Relaxed structures from a DFT study of K on In's site in InP (F-43m)

They can include metastable forms and reference structures, such as a clean host or a free molecule. Learned potentials proposed many of the starting structures, and made any amorphous part.

A periodic cell (In63KP64), relaxed in r2SCAN+rVV10:
128
Lattice="-11.7714 0 11.7714 0 11.7714 11.7714 -11.7714 11.7714 0" pbc="T T T"
In -5.877 5.881 0.012
K -12.151 11.343 1.016
P -10.403 10.305 4.212
P -13.236 13.131 4.21
P -4.396 4.41 4.359
P -7.356 7.37 4.358
In -2.907 2.871 5.74
In -8.896 8.862 5.738
In -5.874 5.893 5.821
In -11.793 11.748 5.798
In -8.811 2.949 5.931
In -14.72 8.807 6.009
In -11.683 5.782 6.065
In -17.748 11.849 6.062
P -7.419 10.328 7.225
P -13.209 16.115 7.225
P -4.398 7.366 7.282
P -10.315 13.222 7.282
P -7.309 4.451 7.355
P -10.227 7.403 7.37
P -13.21 10.321 7.373
P -16.13 13.306 7.372
In -2.904 5.836 8.661
In -5.932 8.859 8.661
In -5.837 3.007 8.846
In -8.761 5.921 8.844
In -11.745 8.833 8.838
In -14.7 11.787 8.837
In -8.839 11.775 8.773
In -11.764 14.699 8.775
In -14.698 5.855 8.884
In -17.674 8.831 8.881
In -11.756 2.845 8.99
In -20.68 11.773 8.986
P -4.505 10.407 10.096
P -13.126 19.04 10.093
P -10.229 4.456 10.302
P -13.214 7.364 10.309
P -7.274 7.441 10.301
P -16.166 10.316 10.306
P -10.273 10.317 10.297
P -7.367 13.223 10.272
P -19.073 13.305 10.299
P -13.217 13.26 10.298
P -10.315 16.171 10.273
P -16.087 16.264 10.304
In -2.862 8.908 11.158
In -5.673 6.093 11.739
In -8.835 14.703 11.74
In -11.735 5.89 11.773
In -14.692 8.842 11.769
In -8.804 8.86 11.783
In -17.643 11.798 11.768
In -11.751 11.784 11.773
In -5.897 11.768 11.766
In -14.675 14.729 11.784
In -20.407 14.896 11.791
In -11.772 17.645 11.766
P -21.905 13.415 13.109
P -13.224 4.408 13.214
P -16.17 7.368 13.23
P -10.267 7.378 13.24
P -19.131 10.315 13.211
P -13.218 10.314 13.244
P -4.406 13.226 13.207
P -16.155 13.263 13.24
P -7.369 16.167 13.226
P -10.309 19.131 13.209
P -7.329 10.303 13.279
P -10.281 13.248 13.253
P -13.225 16.199 13.277
P -18.901 16.402 13.256
P -15.821 19.473 13.564
P -14.219 21.079 13.585
In -20.594 11.887 14.602
In -23.429 14.719 14.609
In -14.681 5.889 14.672
In -11.739 8.849 14.717
In -17.65 8.859 14.671
In -14.683 11.795 14.718
In -8.815 11.788 14.742
In -17.622 14.735 14.712
In -11.741 14.716 14.742
In -5.886 14.703 14.693
In -8.835 17.65 14.694
In -20.567 17.685 14.713
In -3.23 11.644 14.8
In -11.889 20.304 14.809
In -14.64 17.591 14.873
In -17.703 20.66 14.869
P -13.226 7.368 16.16
P -16.166 10.31 16.159
P -10.278 10.313 16.206
P -19.109 13.256 16.161
P -13.214 13.253 16.207
P -7.343 13.259 16.216
P -22.047 16.197 16.161
P -16.184 16.164 16.249
P -10.271 16.187 16.216
P -19.131 19.118 16.247
P -13.232 18.985 16.446
P -16.308 22.069 16.444
In -11.737 5.906 17.613
In -14.67 8.868 17.63
In -17.626 11.8 17.615
In -20.585 14.722 17.629
In -11.737 11.793 17.695
In -14.662 14.728 17.703
In -17.65 17.651 17.714
In -20.572 20.639 17.699
P -13.219 10.311 19.137
P -16.182 13.263 19.107
P -19.134 16.164 19.147
P -22.033 19.113 19.099
P -10.271 13.256 19.179
P -16.197 19.101 19.212
P -13.196 16.114 19.259
P -19.184 22.102 19.253
In -14.608 11.926 20.577
In -17.64 14.712 20.608
In -20.59 17.659 20.607
In -23.376 20.686 20.561
P -16.183 16.159 22.11
P -19.138 19.114 22.106
P -13.114 13.088 22.223
P -22.209 22.171 22.203
In -14.624 14.657 23.463
In -20.642 20.674 23.458

A periodic cell (In26KP27, charge -1, atomic moments summing to 0.5 μB), relaxed in r2SCAN+rVV10:
54
Lattice="-8.8286 0 8.8286 0 8.8286 8.8286 -8.8286 8.8286 0" pbc="T T T"
K -8.974 8.353 0.88
P -10.27 10.266 4.245
P -4.406 4.427 4.311
P -7.393 7.377 4.259
In -2.917 2.921 5.733
In -5.916 5.909 5.748
In -8.845 8.823 5.795
P -4.448 7.382 7.232
P -10.261 13.212 7.214
P -7.325 4.438 7.286
P -10.293 7.358 7.303
P -13.205 10.332 7.271
P -7.371 10.284 7.291
In -2.985 5.837 8.565
In -5.782 3.039 8.757
In -8.813 5.886 8.775
In -11.776 8.848 8.768
In -5.897 8.819 8.777
In -8.846 11.769 8.774
P -10.301 4.422 10.241
P -13.253 7.37 10.233
P -4.421 10.293 10.238
P -16.015 10.488 10.239
P -7.37 13.246 10.237
P -7.349 7.351 10.271
P -10.296 10.295 10.266
P -13.167 13.287 10.303
P -10.96 15.486 10.762
In -8.738 2.993 11.662
In -11.749 5.936 11.696
In -14.672 8.941 11.68
In -5.906 11.763 11.713
In -5.878 5.892 11.763
In -8.819 8.835 11.759
In -3.104 8.788 11.804
In -11.761 11.75 11.78
In -8.867 14.49 11.882
P -10.292 7.364 13.224
P -7.348 10.297 13.237
P -16.172 13.241 13.22
P -13.208 10.273 13.258
P -13.322 16.176 13.337
P -10.29 13.077 13.392
In -8.732 5.951 14.677
In -14.692 11.779 14.679
In -11.789 14.673 14.717
In -11.657 8.921 14.754
In -14.796 17.636 14.788
In -8.834 11.611 14.864
P -13.236 13.2 16.205
P -16.265 16.241 16.221
P -10.158 10.122 16.369
In -14.743 14.761 17.538
In -11.69 11.705 17.561

A periodic cell (In26KP27, charge -1, atomic moments summing to 0.5 μB), relaxed in r2SCAN+rVV10:
54
Lattice="-8.8286 0 8.8286 0 8.8286 8.8286 -8.8286 8.8286 0" pbc="T T T"
In -3.013 3.033 0.047
In -5.801 5.825 0.241
In -5.886 2.91 3.071
In -2.889 5.908 3.064
P -7.343 7.363 4.402
P -10.287 10.292 4.392
P -4.399 4.42 4.494
In -14.506 8.768 5.804
In -8.764 14.502 5.77
In -11.738 5.882 5.861
In -5.894 5.931 5.927
In -8.815 8.834 5.869
In -11.734 11.751 5.915
In -8.898 2.983 5.97
P -7.332 4.417 7.389
P -10.277 7.346 7.361
P -4.384 7.36 7.393
P -13.213 10.279 7.396
P -7.331 10.29 7.361
P -10.262 13.229 7.392
In -8.818 5.881 8.858
In -11.732 8.811 8.854
In -5.854 8.842 8.859
In -14.76 11.715 8.895
In -8.783 11.76 8.853
In -11.716 14.754 8.902
P -16.275 10.161 10.135
P -10.18 16.238 10.195
P -7.333 7.352 10.328
P -10.253 10.275 10.339
P -13.21 13.2 10.256
P -10.309 4.443 10.352
P -13.18 7.379 10.405
P -4.424 10.326 10.358
P -7.36 13.2 10.412
In -17.628 11.635 11.621
In -11.644 17.63 11.643
In -14.789 8.922 11.723
In -14.664 14.668 11.737
In -8.783 8.816 11.836
In -11.761 11.772 11.779
In -8.896 14.782 11.757
P -16.162 13.093 13.087
P -13.11 16.166 13.106
P -13.235 10.272 13.215
P -10.272 13.237 13.229
P -10.234 7.376 13.379
P -7.355 10.253 13.392
In -14.692 11.749 14.681
In -11.777 8.934 14.794
P -15.476 15.465 15.697
P -10.434 10.472 16.236
P -13.278 13.284 16.154
K -8.546 8.425 16.776

A periodic cell (In26KP27), relaxed in HSE06:
54
Lattice="-8.8286 0 8.8286 0 8.8286 8.8286 -8.8286 8.8286 0" pbc="T T T"
In -2.934 0.611 2.927
In -5.965 3.208 2.887
In -8.948 5.838 3.238
P -4.403 4.544 4.402
P -7.38 7.427 4.429
P -10.214 10.534 4.527
In -5.605 0.074 5.612
In -5.903 5.952 5.901
In -8.844 8.876 5.913
In -2.888 3.211 5.962
P -7.331 4.384 7.337
P -10.284 7.338 7.334
P -13.132 10.349 7.257
P -4.43 7.429 7.378
P -7.392 10.383 7.386
P -10.258 13.53 7.472
In -11.646 2.943 8.716
In -14.63 6.006 8.703
In -8.804 5.862 8.806
In -11.739 8.855 8.785
In -5.92 8.877 8.835
In -14.853 11.551 8.767
In -8.854 11.891 8.848
In -3.24 5.842 8.949
K -9.095 16.469 9.098
P -16.402 10.12 10.137
P -4.532 10.533 10.21
P -10.292 4.439 10.293
P -7.33 7.338 10.287
P -13.228 7.431 10.275
P -10.264 10.317 10.27
P -13.361 12.984 10.266
P -7.471 13.525 10.257
P -11.203 15.872 11.21
In -8.718 2.946 11.649
In -11.738 5.982 11.736
In -14.792 8.936 11.677
In -8.78 8.854 11.742
In -14.738 14.581 11.682
In -11.787 11.683 11.795
P -12.822 15.893 12.826
P -7.25 10.345 13.138
P -10.275 7.432 13.229
P -16.178 13.211 13.224
P -13.262 10.227 13.266
P -10.258 12.984 13.369
In -8.703 6.009 14.627
In -14.695 11.764 14.693
In -11.68 14.578 14.742
In -11.675 8.937 14.794
In -8.761 11.55 14.858
P -15.854 16.269 15.853
P -13.223 13.208 16.18
P -10.131 10.117 16.405

A periodic cell (In26KP27, charge -1, net moment 1 μB), relaxed in HSE06:
54
Lattice="-8.8286 0 8.8286 0 8.8286 8.8286 -8.8286 8.8286 0" pbc="T T T"
In -5.904 3.068 2.914
In -2.97 0.249 2.967
In -8.846 5.812 3.115
P -4.402 4.497 4.402
P -7.356 7.409 4.411
P -10.252 10.423 4.437
In -5.775 0.072 5.777
In -2.914 3.069 5.901
In -11.742 5.882 5.864
In -5.898 5.932 5.895
In -8.835 8.873 5.885
P -7.347 4.411 7.349
P -10.289 7.375 7.345
P -13.204 10.363 7.323
P -4.413 7.409 7.355
P -7.359 10.357 7.357
P -10.261 13.381 7.371
In -11.668 2.931 8.739
In -14.628 5.937 8.733
In -3.112 5.819 8.846
In -8.816 5.892 8.816
In -11.763 8.872 8.801
In -5.889 8.873 8.831
In -14.822 11.662 8.841
In -8.831 11.846 8.828
K -9.029 16.75 9.056
P -16.324 10.191 10.183
P -10.292 4.436 10.292
P -13.238 7.411 10.283
P -7.344 7.375 10.29
P -10.284 10.337 10.285
P -4.441 10.422 10.252
P -13.334 13.122 10.283
P -7.371 13.378 10.261
P -10.906 15.743 10.91
In -8.739 2.938 11.671
In -5.862 5.885 11.742
In -11.745 5.957 11.742
In -14.764 8.94 11.699
In -8.801 8.871 11.763
In -11.784 11.766 11.787
P -10.285 7.412 13.237
P -13.243 10.271 13.247
P -7.321 10.361 13.207
P -16.163 13.228 13.188
P -13.158 16.189 13.161
P -10.28 13.117 13.341
In -8.735 5.94 14.626
In -14.688 11.798 14.687
In -11.698 8.939 14.768
In -8.84 11.656 14.828
P -15.939 16.142 15.937
P -13.185 13.224 16.166
P -10.177 10.179 16.332

A periodic cell (In26KP27, charge -2), relaxed in HSE06:
54
Lattice="-8.8286 0 8.8286 0 8.8286 8.8286 -8.8286 8.8286 0" pbc="T T T"
In -5.87 2.996 2.916
In -2.957 0.067 2.957
In -8.804 5.807 3.027
P -4.388 4.471 4.383
P -7.332 7.396 4.378
P -10.26 10.367 4.378
In -8.818 8.866 5.85
In -5.899 0.012 5.898
In -2.918 2.997 5.86
In -5.879 5.926 5.871
P -7.341 4.43 7.338
P -10.286 7.386 7.326
P -4.384 7.392 7.329
P -7.332 10.336 7.332
P -13.234 10.351 7.323
P -10.251 13.305 7.306
In -5.966 2.878 8.843
In -3.013 5.821 8.796
In -8.807 5.916 8.806
In -11.764 8.879 8.792
In -5.854 8.864 8.815
In -8.81 11.826 8.805
K -9.221 16.979 9.289
P -16.273 10.261 10.217
P -13.306 13.162 10.241
P -10.284 4.448 10.28
P -13.24 7.406 10.267
P -7.324 7.384 10.287
P -10.276 10.338 10.276
P -4.385 10.364 10.266
P -7.313 13.305 10.252
P -11.016 15.471 11.016
In -8.736 2.969 11.696
In -11.742 5.961 11.733
In -14.735 8.95 11.698
In -14.63 14.744 11.747
In -8.796 8.875 11.762
In -11.762 11.823 11.762
P -10.274 7.403 13.236
P -13.216 10.306 13.223
P -7.328 10.347 13.234
P -16.141 13.268 13.189
P -10.245 13.15 13.323
P -13.259 16.268 13.266
In -11.749 14.74 14.639
In -8.718 5.951 14.666
In -11.697 8.944 14.742
In -14.676 11.811 14.675
In -8.848 11.688 14.81
P -13.188 13.26 16.15
P -16.148 16.22 16.14
P -10.208 10.23 16.296
In -14.674 14.779 17.54
In -11.695 11.781 17.566

A periodic cell (In26KP27, charge -1, net moment 1 μB), relaxed in HSE06:
54
Lattice="-8.8286 0 8.8286 0 8.8286 8.8286 -8.8286 8.8286 0" pbc="T T T"
In -5.906 3.07 2.909
In -2.979 0.218 2.976
In -8.852 5.812 3.12
P -4.402 4.496 4.399
P -7.36 7.408 4.411
P -10.267 10.413 4.436
In -5.781 0.104 5.784
In -2.91 3.073 5.902
In -11.758 5.888 5.877
In -5.895 5.937 5.889
In -8.84 8.872 5.884
P -7.346 4.418 7.347
P -10.293 7.377 7.349
P -13.205 10.377 7.333
P -4.417 7.408 7.356
P -7.364 10.351 7.36
P -10.261 13.385 7.374
In -14.613 5.924 8.741
In -11.662 2.915 8.755
In -3.111 5.826 8.849
In -8.819 5.893 8.817
In -11.766 8.875 8.802
In -5.89 8.872 8.834
In -8.832 11.844 8.827
In -14.82 11.682 8.851
K -8.971 16.697 9.026
P -16.329 10.194 10.172
P -10.297 4.441 10.296
P -13.241 7.416 10.282
P -7.348 7.376 10.293
P -10.286 10.34 10.286
P -4.441 10.41 10.266
P -13.334 13.138 10.299
P -7.376 13.381 10.261
P -10.867 15.762 10.872
In -8.755 2.929 11.668
In -11.75 5.964 11.745
In -14.77 8.947 11.699
In -5.874 5.894 11.757
In -8.804 8.874 11.763
In -11.789 11.769 11.791
P -10.286 7.417 13.238
P -7.332 10.371 13.208
P -16.172 13.212 13.183
P -13.182 16.198 13.188
P -13.247 10.274 13.254
P -10.295 13.127 13.348
In -8.745 5.931 14.613
In -14.694 11.797 14.693
In -11.697 8.943 14.775
In -8.848 11.667 14.833
P -15.895 16.098 15.894
P -13.178 13.202 16.177
P -10.162 10.169 16.345

A periodic cell (In26KP27), relaxed in DD-RSH-CAM:
54
Lattice="-8.8286 0 8.8286 0 8.8286 8.8286 -8.8286 8.8286 0" pbc="T T T"
In -2.934 0.62 2.926
In -5.97 3.214 2.884
In -8.951 5.838 3.242
P -4.403 4.543 4.402
P -7.378 7.431 4.424
P -10.209 10.541 4.531
In -5.595 0.074 5.602
In -5.902 5.954 5.9
In -8.844 8.875 5.912
In -2.885 3.217 5.967
P -7.329 4.383 7.335
P -10.286 7.336 7.333
P -13.131 10.35 7.255
P -4.425 7.432 7.375
P -7.392 10.384 7.386
P -10.255 13.541 7.476
In -11.639 2.936 8.712
In -14.633 6.012 8.7
In -8.805 5.86 8.807
In -11.74 8.855 8.784
In -5.92 8.875 8.835
In -14.862 11.539 8.765
In -8.854 11.893 8.849
In -3.244 5.842 8.953
K -9.097 16.456 9.1
P -16.421 10.1 10.121
P -4.537 10.541 10.204
P -10.293 4.436 10.294
P -7.329 7.336 10.288
P -13.231 7.433 10.276
P -10.264 10.318 10.27
P -13.368 12.976 10.262
P -7.475 13.536 10.254
P -11.2 15.878 11.206
In -8.713 2.939 11.642
In -11.738 5.983 11.737
In -14.797 8.942 11.671
In -8.78 8.854 11.742
In -14.736 14.579 11.685
In -11.788 11.684 11.796
P -12.817 15.9 12.821
P -7.248 10.346 13.138
P -10.277 7.435 13.231
P -16.183 13.208 13.225
P -13.262 10.221 13.265
P -10.254 12.975 13.377
In -8.7 6.014 14.629
In -14.693 11.763 14.692
In -11.683 14.576 14.741
In -11.669 8.943 14.799
In -8.758 11.538 14.867
P -15.859 16.29 15.858
P -13.224 13.206 16.185
P -10.115 10.097 16.424

A periodic cell (In26KP27, charge -1, net moment 1 μB), relaxed in DD-RSH-CAM:
54
Lattice="-8.8286 0 8.8286 0 8.8286 8.8286 -8.8286 8.8286 0" pbc="T T T"
In -2.941 0.274 2.938
In -5.908 3.091 2.905
In -8.863 5.801 3.14
P -4.396 4.51 4.395
P -7.359 7.41 4.404
P -10.248 10.438 4.443
In -5.746 0.081 5.75
In -2.905 3.095 5.905
In -11.744 5.876 5.868
In -5.894 5.94 5.889
In -8.834 8.876 5.881
P -7.343 4.415 7.345
P -10.289 7.376 7.339
P -13.196 10.373 7.314
P -4.408 7.41 7.356
P -7.361 10.36 7.358
P -10.254 13.409 7.382
In -11.653 2.928 8.74
In -14.624 5.953 8.724
In -8.812 5.898 8.812
In -11.758 8.88 8.793
In -5.886 8.875 8.828
In -14.846 11.637 8.832
In -8.83 11.854 8.826
In -3.136 5.81 8.863
K -9.045 16.622 9.075
P -16.381 10.154 10.142
P -4.447 10.435 10.248
P -10.292 4.45 10.292
P -13.24 7.428 10.277
P -7.338 7.376 10.29
P -10.28 10.342 10.282
P -13.359 13.092 10.284
P -7.381 13.405 10.254
P -10.958 15.706 10.963
In -8.74 2.937 11.657
In -5.864 5.88 11.743
In -11.743 5.98 11.739
In -14.785 8.954 11.681
In -8.794 8.879 11.758
In -11.788 11.761 11.791
P -13.134 16.186 13.139
P -10.28 7.428 13.238
P -7.312 10.369 13.2
P -16.167 13.222 13.187
P -13.247 10.26 13.251
P -10.28 13.086 13.368
In -8.726 5.957 14.622
In -14.687 11.794 14.686
In -11.681 8.952 14.787
In -8.829 11.629 14.853
P -15.934 16.181 15.932
P -13.184 13.216 16.171
P -10.137 10.141 16.389

A periodic cell (In26KP27, charge -2), relaxed in DD-RSH-CAM:
54
Lattice="-8.8286 0 8.8286 0 8.8286 8.8286 -8.8286 8.8286 0" pbc="T T T"
In -2.941 0.067 2.942
In -5.867 3.011 2.906
In -8.811 5.786 3.048
P -4.387 4.482 4.38
P -7.338 7.4 4.37
P -10.26 10.374 4.374
In -8.821 8.868 5.846
In -5.89 0.029 5.888
In -2.909 3.013 5.857
In -5.876 5.939 5.866
In -8.843 2.841 6.006
P -7.337 4.438 7.334
P -10.29 7.389 7.321
P -4.381 7.396 7.334
P -7.332 10.333 7.331
P -13.229 10.367 7.318
P -10.242 13.321 7.309
In -11.68 2.949 8.741
In -5.987 2.864 8.839
In -3.027 5.809 8.803
In -8.806 5.924 8.802
In -11.763 8.889 8.785
In -5.852 8.866 8.819
In -8.807 11.829 8.803
K -9.216 16.878 9.302
P -16.324 10.233 10.179
P -13.325 13.142 10.242
P -7.316 13.322 10.243
P -10.286 4.464 10.282
P -13.243 7.42 10.26
P -7.322 7.385 10.291
P -10.277 10.345 10.275
P -4.381 10.368 10.265
P -11.04 15.434 11.044
In -8.739 2.969 11.683
In -11.744 5.98 11.732
In -14.753 8.963 11.681
In -14.628 14.746 11.75
In -8.79 8.886 11.758
In -11.771 11.816 11.769
P -10.268 7.417 13.234
P -13.22 10.292 13.23
P -7.323 10.362 13.23
P -16.142 13.265 13.183
P -10.249 13.124 13.347
P -13.254 16.28 13.262
In -11.754 14.74 14.637
In -8.71 5.962 14.659
In -14.676 11.81 14.674
In -11.68 8.953 14.761
P -16.144 16.24 16.132
P -13.181 13.253 16.151
P -10.169 10.195 16.349
In -14.668 14.789 17.528

A periodic cell (In26KP27, charge -1, net moment 1 μB), relaxed in DD-RSH-CAM:
54
Lattice="-8.8286 0 8.8286 0 8.8286 8.8286 -8.8286 8.8286 0" pbc="T T T"
In -5.909 3.074 2.905
In -2.977 0.225 2.973
In -8.852 5.812 3.123
P -4.402 4.495 4.399
P -7.356 7.413 4.407
P -10.262 10.418 4.437
In -5.78 0.113 5.783
In -2.906 3.077 5.904
In -11.759 5.888 5.874
In -5.895 5.939 5.888
In -8.839 8.871 5.883
P -7.345 4.418 7.346
P -10.293 7.375 7.348
P -13.203 10.382 7.336
P -4.414 7.412 7.352
P -7.363 10.352 7.359
P -10.258 13.391 7.377
In -14.612 5.926 8.741
In -11.655 2.909 8.751
In -3.113 5.828 8.849
In -8.819 5.89 8.817
In -11.766 8.874 8.802
In -5.89 8.871 8.833
In -8.832 11.844 8.827
In -14.828 11.675 8.852
K -8.974 16.675 9.028
P -16.352 10.175 10.152
P -10.299 4.439 10.297
P -13.244 7.42 10.286
P -7.348 7.374 10.293
P -10.287 10.341 10.287
P -4.443 10.415 10.261
P -13.338 13.134 10.295
P -7.378 13.387 10.258
P -10.87 15.759 10.877
In -8.751 2.924 11.661
In -11.75 5.964 11.745
In -14.777 8.956 11.692
In -5.871 5.894 11.758
In -8.804 8.873 11.763
In -11.79 11.771 11.792
P -10.29 7.421 13.24
P -7.335 10.377 13.206
P -16.174 13.212 13.182
P -13.182 16.206 13.187
P -13.246 10.27 13.253
P -10.292 13.122 13.353
In -8.746 5.934 14.612
In -14.693 11.797 14.691
In -11.689 8.952 14.783
In -8.85 11.658 14.842
P -15.898 16.105 15.897
P -13.176 13.201 16.178
P -10.141 10.151 16.368

A periodic cell (In26KP27, charge -2), relaxed in r2SCAN+rVV10:
54
Lattice="-8.8286 0 8.8286 0 8.8286 8.8286 -8.8286 8.8286 0" pbc="T T T"
In -5.87 2.996 2.916
In -2.957 0.067 2.957
In -8.804 5.807 3.027
P -4.388 4.471 4.383
P -7.332 7.396 4.378
P -10.26 10.367 4.378
In -8.818 8.866 5.85
In -5.899 0.012 5.898
In -2.918 2.997 5.86
In -5.879 5.926 5.871
P -7.341 4.43 7.338
P -10.286 7.386 7.326
P -4.384 7.392 7.329
P -7.332 10.336 7.332
P -13.234 10.351 7.323
P -10.251 13.305 7.306
In -5.966 2.878 8.843
In -3.013 5.821 8.796
In -8.807 5.916 8.806
In -11.764 8.879 8.792
In -5.854 8.864 8.815
In -8.81 11.826 8.805
K -9.221 16.979 9.289
P -16.273 10.261 10.217
P -13.306 13.162 10.241
P -10.284 4.448 10.28
P -13.24 7.406 10.267
P -7.324 7.384 10.287
P -10.276 10.338 10.276
P -4.385 10.364 10.266
P -7.313 13.305 10.252
P -11.016 15.471 11.016
In -8.736 2.969 11.696
In -11.742 5.961 11.733
In -14.735 8.95 11.698
In -14.63 14.744 11.747
In -8.796 8.875 11.762
In -11.762 11.823 11.762
P -10.274 7.403 13.236
P -13.216 10.306 13.223
P -7.328 10.347 13.234
P -16.141 13.268 13.189
P -10.245 13.15 13.323
P -13.259 16.268 13.266
In -11.749 14.74 14.639
In -8.718 5.951 14.666
In -11.697 8.944 14.742
In -14.676 11.811 14.675
In -8.848 11.688 14.81
P -13.188 13.26 16.15
P -16.148 16.22 16.14
P -10.208 10.23 16.296
In -14.674 14.779 17.54
In -11.695 11.781 17.566
